Crystal record: Hf2CuSn (P4/mmm)

This crystal was derived from Ti2CuSn (P4/mmm) by replacing Ti by Hf.

How was it computed?
Structure relaxed by r2SCAN in our DFT code. Relaxed separately: the hybrid HSE06 (our DFT code).

Computing times, on virtual CPUs of a shared AMD EPYC server
Method | k-points | One run
r2SCAN (our DFT code) | 9×9×9 | 35 s on 1 CPU
LAK (VASP) | 9×9×9 | not given
HSE06 (our DFT code) | 7×7×7 | 27 s on 4 CPUs
HSE12s (our DFT code) | 7×7×7 | 29 s on 4 CPUs
One run is the wall time to compute the 4-atom cell from scratch, at fixed geometry with those k-points, plus any analysis of its bands, orbitals and charges, which differs between methods.

The plasma energy is the unscreened one, from the bands' slopes on the Fermi surface, which was sampled on a fine grid of its own, and not on the k-mesh. It is not the plasmon's energy, which is shifted by transitions between bands. Among metals that have been measured, Drude fits to optical data mostly come within 10% of such values for simple and noble metals. They are up to about 40% lower for transition metals and their compounds, and lower still for strongly correlated ones. The mean over directions is a root mean square. Spin-orbit coupling can matter with Hf: in tests on metals with 5d elements, it lowered the plasma energy by 5% typically and 17% at most. The product ρλ of resistivity and mean free path follows from the Fermi surface alone, which was sampled on a fine grid of its own, and not on the k-mesh. It assumes one mean free path λ for all electrons, and gives neither ρ nor λ by itself. The smaller it is, the less resistivity a thin film's or wire's surfaces add. As a guide to real films it is rough: among metals that have been measured, fits to resistivity against thickness match it for some, and are larger for most, at times tenfold. The mean over directions is a harmonic one. Spin-orbit coupling can matter with Hf: in tests on W and Pt, it raised ρλ by 10 to 25%. HSE06 tends to make a metal's bands too wide and its moments too large, so a GGA is often nearer to measurement.

Where are the atoms?
The crystal is tetragonal, P4/mmm (No. 123), with a = 4.278 Å, c = 4.162 Å. Its sites are Hf 2e (0, 1/2, 1/2); Cu 1a (0, 0, 0); Sn 1c (1/2, 1/2, 0).

What does the calculation predict?
Formation energy (eV/atom): r2SCAN gives −0.190, HSE06 gives −0.195
Volume per atom (Å³): r2SCAN gives 19.04, HSE06 gives 19.33
Drude plasma energy (mean over directions), in eV: r2SCAN gives 4.58
Resistivity times mean free path, ρλ (mean over directions), in 10⁻¹⁶ Ω m²: r2SCAN gives 11.3

It has no band gap in r2SCAN, and the states at the Fermi level are mainly Hf d. It has none in HSE06 or HSE12s either.

What is known of its stability?
At 0 K, r2SCAN finds no imaginary vibration at the zone centre, though the machine-learned potential SevenNet-l3i5 finds it unstable, with imaginary vibration in a supercell of 32 atoms (down to 61i cm⁻¹).